Relaxed structures: NbMoSe4

In NbMoSe4, a fraction x of the Mo atoms was replaced by W. Every composition used one cell of 12 atoms with 2 of these sites, and the atoms and the lattice relaxed.

NbMoSe4 (Pmma), relaxed in BEEF-vdW (VASP):
{"group": "Pmma", "cell": {"a": 13.476, "b": 3.412, "c": 5.913}, "sites": [["Mo", "2f", 0.25, 0.5, 0.8409], ["Nb", "2e", 0.25, 0, 0.3291], ["Se", "4i", 0.1275, 0, 0.6725], ["Se", "4j", 0.1236, 0.5, 0.1654]]}

NbMoSe4 (Pmma), relaxed in r2SCAN+rVV10 (our DFT code):
{"group": "Pmma", "cell": {"a": 12.918, "b": 3.387, "c": 5.869}, "sites": [["Mo", "2f", 0.25, 0.5, 0.8407], ["Nb", "2e", 0.25, 0, 0.3265], ["Se", "4i", 0.1241, 0, 0.6713], ["Se", "4j", 0.1194, 0.5, 0.1639]]}

NbMoSe4 (Pmma), relaxed in optB88-vdW (SIESTA):
{"group": "Pmma", "cell": {"a": 12.982, "b": 3.425, "c": 5.936}, "sites": [["Mo", "2f", 0.25, 0.5, 0.8382], ["Nb", "2e", 0.25, 0, 0.331], ["Se", "4i", 0.1213, 0, 0.6716], ["Se", "4j", 0.1184, 0.5, 0.1655]]}

Nb2MoWSe8 (Pmm2), relaxed in BEEF-vdW (VASP):
{"group": "Pmm2", "cell": {"a": 3.409, "b": 13.534, "c": 5.908}, "sites": [["Mo", "1d", 0.5, 0.5, 0.5831], ["Nb", "1a", 0, 0, 0.4223], ["Nb", "1b", 0, 0.5, 0.0714], ["Se", "2g", 0, 0.1214, 0.0746], ["Se", "2g", 0, 0.3779, 0.4147], ["Se", "2h", 0.5, 0.1274, 0.5815], ["Se", "2h", 0.5, 0.3741, 0.9076], ["W", "1c", 0.5, 0, 0.9003]]}

Nb2MoWSe8 (Pmm2), relaxed in r2SCAN+rVV10 (our DFT code):
{"group": "Pmm2", "cell": {"a": 3.383, "b": 12.944, "c": 5.863}, "sites": [["Mo", "1d", 0.5, 0.5, 0.5846], ["Nb", "1a", 0, 0, 0.4226], ["Nb", "1b", 0, 0.5, 0.0705], ["Se", "2g", 0, 0.1251, 0.074], ["Se", "2g", 0, 0.3743, 0.4151], ["Se", "2h", 0.5, 0.1318, 0.5814], ["Se", "2h", 0.5, 0.3696, 0.9079], ["W", "1c", 0.5, 0, 0.8993]]}

Nb2MoWSe8 (Pmm2), relaxed in optB88-vdW (SIESTA):
{"group": "Pmm2", "cell": {"a": 3.421, "b": 13.026, "c": 5.928}, "sites": [["Mo", "1d", 0.5, 0.5, 0.5823], ["Nb", "1a", 0, 0, 0.4199], ["Nb", "1b", 0, 0.5, 0.0737], ["Se", "2g", 0, 0.1275, 0.0741], ["Se", "2g", 0, 0.3717, 0.415], ["Se", "2h", 0.5, 0.1328, 0.5802], ["Se", "2h", 0.5, 0.3686, 0.909], ["W", "1c", 0.5, 0, 0.9013]]}

NbWSe4 (Pmma), relaxed in rVV10 (our DFT code):
{"group": "Pmma", "cell": {"a": 13.038, "b": 3.426, "c": 5.938}, "sites": [["Nb", "2e", 0.25, 0, 0.3228], ["Se", "4i", 0.1231, 0, 0.67], ["Se", "4j", 0.1169, 0.5, 0.1635], ["W", "2f", 0.25, 0.5, 0.844]]}

NbWSe4 (Pmma), relaxed in BEEF-vdW (VASP):
{"group": "Pmma", "cell": {"a": 13.591, "b": 3.406, "c": 5.904}, "sites": [["Nb", "2e", 0.25, 0, 0.3217], ["Se", "4i", 0.1291, 0, 0.6692], ["Se", "4j", 0.1232, 0.5, 0.1622], ["W", "2f", 0.25, 0.5, 0.8432]]}

NbWSe4 (Pmma), relaxed in r2SCAN+rVV10 (our DFT code):
{"group": "Pmma", "cell": {"a": 12.968, "b": 3.379, "c": 5.858}, "sites": [["Nb", "2e", 0.25, 0, 0.3224], ["Se", "4i", 0.125, 0, 0.6706], ["Se", "4j", 0.1185, 0.5, 0.1633], ["W", "2f", 0.25, 0.5, 0.845]]}

NbWSe4 (Pmma), relaxed in HSE06+D3(BJ) (our DFT code):
{"group": "Pmma", "cell": {"a": 12.402, "b": 3.307, "c": 5.737}, "sites": [["Nb", "2e", 0.25, 0, 0.3224], ["Se", "4i", 0.1194, 0, 0.6701], ["Se", "4j", 0.1122, 0.5, 0.1646], ["W", "2f", 0.25, 0.5, 0.8467]]}

NbWSe4 (Pmma), relaxed in optB88-vdW (SIESTA):
{"group": "Pmma", "cell": {"a": 13.044, "b": 3.418, "c": 5.923}, "sites": [["Nb", "2e", 0.25, 0, 0.3241], ["Se", "4i", 0.1226, 0, 0.6698], ["Se", "4j", 0.1173, 0.5, 0.1639], ["W", "2f", 0.25, 0.5, 0.8427]]}
